Computed properties of TiAl7 (P2/m)

The starting structure is that of Al (Fm-3m), with 1/8 of the Al replaced by Ti in one ordered arrangement.

Method
Our DFT code relaxed the cell in r2SCAN, with our DFT code's soft PAW datasets, plane waves to 500 eV, Gaussian smearing of 0.1 eV. A copy was also relaxed with PBEsol (our DFT code).

Computing times, on virtual CPUs of a shared AMD EPYC server
Method | k-points | One run
r2SCAN (our DFT code) | 8×13×4 | 51 s on 1 CPU
PBEsol (our DFT code) | 8×13×4 | 29 s on 1 CPU
TPSS (VASP) | 8×13×4 | not given
HSE06 (our DFT code) | 7×11×3 | 66 s on 2 CPUs
PBEsol+DMFT (w2dynamics) | 12×8×4 | not given
One run is the wall time to compute the 8-atom cell from scratch, at fixed geometry with those k-points, plus any analysis of its bands, orbitals and charges, which differs between methods. DMFT's k-points and times are for primitive cells, which can have fewer atoms, and one run covers its bands and all the iterations of its loop.

The resistivity is only the part that phonons cause in a perfect, ordered crystal, by the Boltzmann equation with harmonic phonons and no thermal expansion. In tests, half of 74 compounds measured 1.1 to 2 times r2SCAN's value, or 1.2 to 2.1 times PBEsol's, in part from their defects. A quarter measured more, carbides often several times as much, and a few about a third less than was computed. The mean over directions is the inverse of the mean conductivity, and is near a polycrystal's value.

Properties
Property | Method and value
Formation energy (eV/atom) | r2SCAN gives −0.136, PBEsol gives −0.132
Volume per atom (Å³) | r2SCAN gives 16.01, PBEsol gives 16.08
Resistivity from phonons at 300 K (mean over directions), in μΩ cm | r2SCAN gives 12.7, PBEsol gives 13.7
Bulk modulus (GPa) | PBEsol gives 94

It has no band gap in r2SCAN, and the states at the Fermi level are mainly Al p and Ti d. It has none in HSE06 either. The force field EAM disagrees on the bulk modulus, giving 64 GPa. Dynamical mean-field theory (PBEsol+DMFT in w2dynamics; U = 3.7 eV and J = 0.57 eV on Ti d) describes the paramagnet at 600 K. Such results depend on U and J. The paramagnet is a Fermi liquid. It has a mass enhancement of 1.1 and no large unscreened d moment.

Stability
At 0 K, r2SCAN finds no imaginary vibration in a supercell of 240 atoms.

Structure
The crystal is monoclinic (P2/m). Its primitive cell in fractional coordinates:
a, b, c = 4.914, 2.868, 9.2 Å; α, β, γ = 90°, 98.93°, 90°
Al 0.246 0 0.248
Al 0.5 0 0
Al 0.754 0 0.752
Al 0.7501 0.5 0.2508
Al 0 0.5 0
Al 0.2499 0.5 0.7492
Al 0.5 0.5 0.5
Ti 0 0 0.5